Relaxed structures: LiBaAs

Biaxial strain was applied to LiBaAs in the (0001) plane. Positive strain is tensile. Indices refer to the conventional cell of the ordered crystal (P-6m2). The atoms and the rest of the lattice relaxed, so that the only stress is the imposed one.

LiBaAs (P-6m2), relaxed in PBE (VASP):
{"group": "P-6m2", "cell": {"a": 4.55, "c": 4.62}, "sites": [["As", "1d", "1/3", "2/3", 0.5], ["Ba", "1e", "2/3", "1/3", 0], ["Li", "1b", 0, 0, 0.5]]}

LiBaAs (P-6m2), -2.4% biaxial strain in the (0001) plane, relaxed in PBE (VASP):
{"group": "P-6m2", "cell": {"a": 4.441, "c": 4.656}, "sites": [["As", "1d", "1/3", "2/3", 0.5], ["Ba", "1e", "2/3", "1/3", 0], ["Li", "1b", 0, 0, 0.5]]}

LiBaAs (P-6m2), -1.2% biaxial strain in the (0001) plane, relaxed in PBE (VASP):
{"group": "P-6m2", "cell": {"a": 4.495, "c": 4.637}, "sites": [["As", "1d", "1/3", "2/3", 0.5], ["Ba", "1e", "2/3", "1/3", 0], ["Li", "1b", 0, 0, 0.5]]}

LiBaAs (P-6m2), +1.2% biaxial strain in the (0001) plane, relaxed in PBE (VASP):
{"group": "P-6m2", "cell": {"a": 4.604, "c": 4.603}, "sites": [["As", "1d", "1/3", "2/3", 0.5], ["Ba", "1e", "2/3", "1/3", 0], ["Li", "1b", 0, 0, 0.5]]}

LiBaAs (P-6m2), +2.4% biaxial strain in the (0001) plane, relaxed in PBE (VASP):
{"group": "P-6m2", "cell": {"a": 4.659, "c": 4.588}, "sites": [["As", "1d", "1/3", "2/3", 0.5], ["Ba", "1e", "2/3", "1/3", 0], ["Li", "1b", 0, 0, 0.5]]}

LiBaAs (P-6m2), +2.4% biaxial strain in the (0001) plane, other dimensions held, relaxed in PBE (VASP):
{"group": "P-6m2", "cell": {"a": 4.659, "c": 4.62}, "sites": [["As", "1d", "1/3", "2/3", 0.5], ["Ba", "1e", "2/3", "1/3", 0], ["Li", "1b", 0, 0, 0.5]]}
